Computed properties of Y5PAs4 (Immm)

This crystal was built from La5PAs4 (Immm) by replacing La by Y.

How was it computed?
The geometry is from r2SCAN (VASP, 450 eV cutoff) under symmetry constraints. Values from PBEsol (VASP) and the machine-learned potential PET-MAD-S 1.6 follow a separate relaxation.

Computing times, on virtual CPUs of a shared Intel Xeon server
Method | k-points | One run
r2SCAN (VASP) | 8×8×8 | not given
r2SCAN (GPAW) | 8×8×8 | 50 min on 8 CPUs
PBEsol (VASP) | 8×8×8 | not given
MS-PBEl (VASP) | 8×8×8 | not given
HSE06 (VASP) | 4×4×4 | not given
PET-MAD-S 1.6 | n/a | under 1 s on 1 CPU
One run is the wall time to compute the 10-atom cell from scratch, at fixed geometry with those k-points, plus any analysis of its bands, orbitals and charges, which differs between methods.

The formation energy's elemental references include orthorhombic P. The density of states is a broadened average over interpolated bands, and can be 20% or more from the value at the Fermi level itself.

Where are the atoms?
The crystal is orthorhombic (Immm). Its primitive cell in POSCAR format:
Y5PAs4
1.0
-4.0969 0 0
0 5.7969 0
2.0485 -2.8985 -10.2455
P As Y
1 4 5
Direct
0 0.5 0
0.4002 0.9002 0.8005
0.5998 0.0998 0.1995
0.199 0.699 0.398
0.801 0.301 0.602
0 0 0
0.7996 0.7996 0.5993
0.2004 0.2004 0.4007
0.5974 0.5974 0.1948
0.4026 0.4026 0.8052

What is known of its stability?
At 0 K, PET-MAD-S 1.6 finds no imaginary vibration in a supercell of 80 atoms.

What does the calculation predict?
Property | r2SCAN | PBEsol | PET-MAD-S 1.6
Formation energy (eV/atom) | −1.849 | −1.601 | −1.844
Volume per atom (Å³) | 24.33 | 23.41 | 24.30
Bulk modulus (GPa) | n/a | n/a | 78
Density of states at E_F (states/eV per atom) | 0.07 | 0.12 | n/a

It has no band gap in r2SCAN, and the states at the Fermi level are mainly Y d and As p.